Crystal record: MgGa2As2 (R-3m)

This crystal was built from MgAl2As2 (R-3m; itself made from MgIn2N2 by substitution) by replacing Al by Ga.

We optimised the atoms and lattice with plane-wave PBE, keeping the symmetry. For comparison we relaxed it with the machine-learned potential PET-MAD-S 1.6 and r2SCAN.

Computing times, on virtual CPUs of a shared Intel Xeon (Granite Rapids) server
Method | k-points | One run
PBE | 10×10×10 | 74 s on 1 CPU
r2SCAN | 10×10×10 | 97 s on 1 CPU
PET-MAD-S 1.6 | n/a | under 1 s on 1 CPU
One run is the wall time to compute the 5-atom cell from scratch, at fixed geometry with those k-points, plus any analysis of its bands, orbitals and charges, which differs between methods.

The density of states is a broadened average over interpolated bands, and can be 20% or more from the value at the Fermi level itself.

The crystal is trigonal (R-3m). Its primitive cell in extended XYZ format, in Å:
5
Lattice="3.942 0 0 -1.971 -3.4139 0 0 2.2759 -8.1696" pbc="T T T"
Mg 0 0 0
Ga 1.971 1.138 -5.33
Ga 0 -2.276 -2.839
As 1.971 -1.138 -1.722
As 0 0 -6.447

Property | PBE | PET-MAD-S 1.6 | r2SCAN
Formation energy (eV/atom) | −0.332 | −0.422 | −0.431
Volume per atom (Å³) | 21.99 | 21.19 | 21.19
Bulk modulus (GPa) | 56 | 64 | n/a
Density of states at E_F (states/eV per atom) | 0.09 | n/a | 0.07
Shear modulus (GPa) | 32 | 36 | n/a
Highest phonon at Γ (cm⁻¹) | 257 | 279 | n/a

It has no band gap in PBE.

At 0 K, PBE finds no imaginary vibration at the zone centre.